Computed properties of Hf2VAl (P4/mmm)

Hf2VAl was built from Hf2VIn (P4/mmm) by replacing In by Al.

Structure relaxed by r2SCAN in the program VASP. Also run on that structure: PBEsol+SOC (VASP). Relaxed separately: PBEsol (VASP) and the machine-learned potential SevenNet-l3i5.

Computing times, on virtual CPUs of a shared Intel Xeon server
Method | k-points | One run
r2SCAN (VASP) | 11×11×6 | not given
PBEsol (VASP) | 11×11×6 | not given
PBEsol+SOC (VASP) | 11×11×6 | not given
TASK (VASP) | 11×11×6 | not given
SevenNet-l3i5 | n/a | under 1 s on 1 CPU
PBEsol+DMFT (w2dynamics) | 16×16×8 | 7.2 min on 8 CPUs
One run is the wall time to compute the 4-atom cell from scratch, at fixed geometry with those k-points, plus any analysis of its bands, orbitals and charges, which differs between methods. DMFT's k-points and times are for primitive cells, which can have fewer atoms, and one run covers its bands and all the iterations of its loop.

r2SCAN tends to overstate a metal's moments. Optical values are for the mean permittivity over polarisations, from direct transitions, broadened by 0.1 eV or more, and lack excitons, local fields and phonons. They have a k-mesh of their own (22×22×12), which can leave them a few per cent off. Free electrons have Gaussian fillings of 0.2 eV here, and an assumed damping of 0.1 eV. In tests on known metals, the reflectance of orange or red light was typically 5 points off, but up to 30 in coloured ones such as copper and gold. In tests on known crystals, the index and extinction at 193 nm were typically 0.1 off, and at times 0.6. The density of states is a broadened average over interpolated bands, and can be 20% or more from the value at the Fermi level itself. The spins were started parallel, and another order may lie lower.

Tetragonal, P4/mmm (No. 123), with a = 3.373 Å, c = 6.507 Å
V 1c (1/2, 1/2, 0)
Al 1d (1/2, 1/2, 1/2)
Hf 2g (0, 0, 0.242)

At 0 K, PBEsol finds no imaginary vibration at the zone centre, though SevenNet-l3i5 finds it unstable, with imaginary vibration in a supercell of 16 atoms (down to 46i cm⁻¹).

Property | r2SCAN | PBEsol | PBEsol+SOC | SevenNet-l3i5
Formation energy (eV/atom) | −0.246 | −0.148 | n/a | −0.243
Spin moment per atom (μB) | 0.46 | 0.12 | 0.23 | n/a
Volume per atom (Å³) | 18.50 | 17.81 | n/a | 18.10
Reflectance at 589 nm (%) | 50.9 | 51.8 | n/a | n/a
Refractive index at 589 nm | 4.20 | 4.54 | n/a | n/a
Extinction coefficient at 193 nm | 1.99 | 2.09 | n/a | n/a
Bulk modulus (GPa) | n/a | n/a | n/a | 131
Density of states at E_F (states/eV per atom) | 0.49 | 1.14 | 1.14 | n/a
Highest phonon at Γ (cm⁻¹) | n/a | 269 | n/a | 245

It has no band gap in r2SCAN, and the states at the Fermi level are mainly Hf d and V d. Dynamical mean-field theory (PBEsol+DMFT in w2dynamics; U = 4.9 eV and J = 0.64 eV on V d) describes the paramagnet at 600 K. Such results depend on U and J. The paramagnet is a metal whose quasiparticles are damped, so its mass enhancement is rough. It has a mass enhancement of 2.1 and unscreened d moments of up to 1.3 μB.